Relaxed structures: CdSe

In CdSe, one Cd atom in 18 was replaced by Mg, Al or In. All runs used one cell of 36 atoms, in which the atoms and the lattice relaxed.

Mg substituting for Cd in CdSe (P63mc), 1 in 18, relaxed in PBE (GPAW):
{"group": "R3m", "cell": {"a": 13.101, "c": 21.383}, "sites": [["Cd", "3a", 0, 0, 0.0555], ["Cd", "3a", 0, 0, 0.3891], ["Cd", "9b", 0.221, 0.1105, 0.5561], ["Cd", "9b", 0.2218, 0.1109, 0.8879], ["Cd", "9b", 0.2222, 0.4444, 0.8889], ["Cd", "18c", 0.001, 0.3339, 0.389], ["Mg", "3a", 0, 0, 0.7223], ["Se", "3a", 0, 0, 0.2638], ["Se", "3a", 0, 0, 0.6002], ["Se", "3a", 0, 0, 0.9302], ["Se", "9b", 0.217, 0.1085, 0.7624], ["Se", "9b", 0.2222, 0.4443, 0.0973], ["Se", "9b", 0.2222, 0.4444, 0.7637], ["Se", "18c", 0.0004, 0.3335, 0.5968]]}

Al substituting for Cd in CdSe (P63mc), 1 in 18, relaxed in PBE (GPAW):
{"group": "R3m", "cell": {"a": 13.1, "c": 21.453}, "sites": [["Al", "3a", 0, 0, 0.7214], ["Cd", "3a", 0, 0, 0.0574], ["Cd", "3a", 0, 0, 0.3889], ["Cd", "9b", 0.2181, 0.1091, 0.8871], ["Cd", "9b", 0.2219, 0.4437, 0.2237], ["Cd", "9b", 0.2222, 0.4444, 0.8895], ["Cd", "18c", 0.0014, 0.3341, 0.7213], ["Se", "3a", 0, 0, 0.2643], ["Se", "3a", 0, 0, 0.6063], ["Se", "3a", 0, 0, 0.9323], ["Se", "9b", 0.2054, 0.1027, 0.7595], ["Se", "9b", 0.2219, 0.4437, 0.7646], ["Se", "9b", 0.2219, 0.1109, 0.4317], ["Se", "18c", 0.0022, 0.3344, 0.5964]]}

In substituting for Cd in CdSe (P63mc), 1 in 18, relaxed in PBE (GPAW):
{"group": "R3m", "cell": {"a": 13.161, "c": 21.524}, "sites": [["Cd", "3a", 0, 0, 0.0562], ["Cd", "3a", 0, 0, 0.3882], ["Cd", "9b", 0.2212, 0.4425, 0.2214], ["Cd", "9b", 0.2221, 0.1111, 0.2221], ["Cd", "9b", 0.2222, 0.4443, 0.5569], ["Cd", "18c", 0.0008, 0.3355, 0.7217], ["In", "3a", 0, 0, 0.722], ["Se", "3a", 0, 0, 0.2634], ["Se", "3a", 0, 0, 0.5957], ["Se", "3a", 0, 0, 0.931], ["Se", "9b", 0.2214, 0.4427, 0.431], ["Se", "9b", 0.2216, 0.1108, 0.4302], ["Se", "9b", 0.2221, 0.4442, 0.7638], ["Se", "18c", 0.0001, 0.3332, 0.2637]]}
